Relaxed structures: RuCo2PdSi8

Hydrostatic pressure was applied to RuCo2PdSi8. The atoms and the lattice relaxed at each pressure.

RuCo2PdSi8 (P4/mmm), at 2 GPa, relaxed in PBE (VASP):
{"group": "P4/mmm", "cell": {"a": 3.784, "c": 11.743}, "sites": [["Co", "2g", 0, 0, 0.2507], ["Pd", "1c", 0.5, 0.5, 0], ["Ru", "1d", 0.5, 0.5, 0.5], ["Si", "4i", 0, 0.5, 0.1412], ["Si", "4i", 0, 0.5, 0.3668]]}

RuCo2PdSi8 (P4/mmm), at 4 GPa, relaxed in PBE (VASP):
{"group": "P4/mmm", "cell": {"a": 3.767, "c": 11.709}, "sites": [["Co", "2g", 0, 0, 0.2506], ["Pd", "1c", 0.5, 0.5, 0], ["Ru", "1d", 0.5, 0.5, 0.5], ["Si", "4i", 0, 0.5, 0.1409], ["Si", "4i", 0, 0.5, 0.3667]]}

RuCo2PdSi8 (P4/mmm), at 8 GPa, relaxed in PBE (VASP):
{"group": "P4/mmm", "cell": {"a": 3.736, "c": 11.644}, "sites": [["Co", "2g", 0, 0, 0.2504], ["Pd", "1c", 0.5, 0.5, 0], ["Ru", "1d", 0.5, 0.5, 0.5], ["Si", "4i", 0, 0.5, 0.1405], ["Si", "4i", 0, 0.5, 0.3665]]}
